Trigonal In3Al5N7P from first principles

The starting structure is that of AlN (P6_3mc), with 3/8 of the Al replaced by In and 1/8 of the N replaced by P in one ordered arrangement.

We optimised the atoms and lattice with plane-wave r2SCAN in VASP, keeping the symmetry. For comparison we relaxed it with PBEsol (VASP) and the machine-learned potential PET-OMAD-S.

Computing times, on virtual CPUs of a shared AMD EPYC server
Method | k-points | One run
r2SCAN (VASP) | 12×12×2 | not given
r2SCAN (GPAW) | 12×12×2 | 12 min on 8 CPUs
PBEsol (VASP) | 12×12×2 | not given
HSE06 (VASP) | 12×12×2 | not given
PET-OMAD-S | n/a | under 1 s on 1 CPU
One run is the wall time to compute the 16-atom cell from scratch, at fixed geometry with those k-points, plus any analysis of its bands, orbitals and charges, which differs between methods. HSE06 (VASP) takes its exact exchange from every second k-point along each axis.

The formation energy's elemental references include orthorhombic P. The density of states is a broadened average over interpolated bands, and can be 20% or more from the value at the Fermi level itself.

The crystal is trigonal, P3m1 (No. 156), with a = 3.292 Å, c = 22.399 Å. Its sites are N 1b (1/3, 2/3, 0.2219), 1a (0, 0, 0.1144), 1b (1/3, 2/3, 0.4672), 1a (0, 0, 0.3596), 1b (1/3, 2/3, 0.7126), 1a (0, 0, 0.6053), 1a (0, 0, 0.8197); Al 1b (1/3, 2/3, 0.1391), 1b (1/3, 2/3, 0.3836), 1b (1/3, 2/3, 0.6277), 1a (0, 0, 0.7347), 1b (1/3, 2/3, 0.8417); P 1b (1/3, 2/3, 0.9484); In 1a (0, 0, 0.2615), 1a (0, 0, 0.5057), 1a (0, 0, 0.0169).

Formation energy (eV/atom): r2SCAN gives −0.824, PBEsol gives −0.716, PET-OMAD-S gives −0.718
Volume per atom (Å³): r2SCAN gives 13.14, PBEsol gives 13.10, PET-OMAD-S gives 13.05
Bulk modulus (GPa): PET-OMAD-S gives 148
Density of states within 0.4 eV of E_F (states/eV per atom): r2SCAN gives 0.11, PBEsol gives 0.14

It has no band gap in r2SCAN. It has none in HSE06 either.

At 0 K, PET-OMAD-S finds no imaginary vibration in a supercell of 64 atoms.